Relaxed structures: Y2Sc3N5

One point defect at a time was put into Y2Sc3N5: N vacancy (site 3 of 3); Sc vacancy (site 1 of 2); Y-on-Sc antisite (site 2 of 2). The perfect cell has 30 atoms. Its lattice was held, and the atoms relaxed.

A neutral N vacancy (site 3 of 3) in Y2Sc3N5 (C2/m), 30-atom cell, spin-polarized, relaxed in PBEsol (Quantum ESPRESSO):
{"group": "C2/m", "cell": {"a": 10.319, "b": 13.956, "c": 7.31, "beta": 134.8}, "sites": [["N", "4h", 0, 0.1672, 0.5], ["N", "4i", 0.1024, 0, 0.3129], ["N", "4i", 0.196, 0.5, 0.1052], ["N", "8j", 0.1057, 0.3353, 0.3193], ["N", "8j", 0.2003, 0.1661, 0.1112], ["Sc", "2c", 0, 0, 0.5], ["Sc", "4h", 0, 0.3215, 0.5], ["Sc", "4i", 0.1112, 0.5, 0.2977], ["Sc", "8j", 0.107, 0.1657, 0.3065], ["Y", "4i", 0.1963, 0, 0.0961], ["Y", "8j", 0.1975, 0.3333, 0.0958]]}

A neutral Sc vacancy (site 1 of 2) in Y2Sc3N5 (C2/m), 30-atom cell, spin-polarized, relaxed in PBEsol (Quantum ESPRESSO):
29
Lattice="-5.1826 0 5.1554 5.1909 0 5.1637 0.0041 6.9781 5.1596" pbc="T T T"
Y 0.568 0 1.616
N -0.783 0 3.591
Y -0.477 2.297 3.623
N -3.581 0 4.626
N 1.679 2.571 4.594
Sc -1.56 0 5.645
N -1.605 2.32 5.694
Sc 3.576 2.34 5.654
Sc -1.61 4.638 5.65
N 3.683 0 5.827
N -4.595 2.331 6.676
Y 0.553 2.283 6.656
N 0.592 4.647 6.68
N 0.45 0 6.837
N -2.506 0 7.544
Sc 2.559 0 7.713
N 2.613 2.322 7.697
N -2.574 4.656 7.693
Sc -2.576 2.354 7.758
Sc 2.611 4.624 7.762
Y -0.629 0 8.841
N -0.581 2.333 8.829
N 4.606 4.645 8.834
Y -0.472 4.681 8.783
Sc 1.594 2.307 9.82
N 1.683 4.408 9.753
Sc -3.593 4.671 9.816
N -1.601 4.658 10.853
Y 0.557 4.695 11.815

A neutral Y-on-Sc antisite (site 2 of 2) in Y2Sc3N5 (C2/m), 30-atom cell, relaxed in PBEsol (Quantum ESPRESSO):
{"group": "C2/m", "cell": {"a": 10.319, "b": 13.956, "c": 7.31, "beta": 134.8}, "sites": [["N", "2d", 0, 0.5, 0.5], ["N", "4h", 0, 0.1713, 0.5], ["N", "4i", 0.1094, 0, 0.3136], ["N", "4i", 0.1881, 0.5, 0.0944], ["N", "8j", 0.1058, 0.3328, 0.318], ["N", "8j", 0.196, 0.1669, 0.1046], ["Sc", "4h", 0, 0.3326, 0.5], ["Sc", "4i", 0.1009, 0.5, 0.3042], ["Sc", "8j", 0.1055, 0.1677, 0.3047], ["Y", "2c", 0, 0, 0.5], ["Y", "4i", 0.2014, 0, 0.104], ["Y", "8j", 0.1985, 0.3326, 0.0992]]}
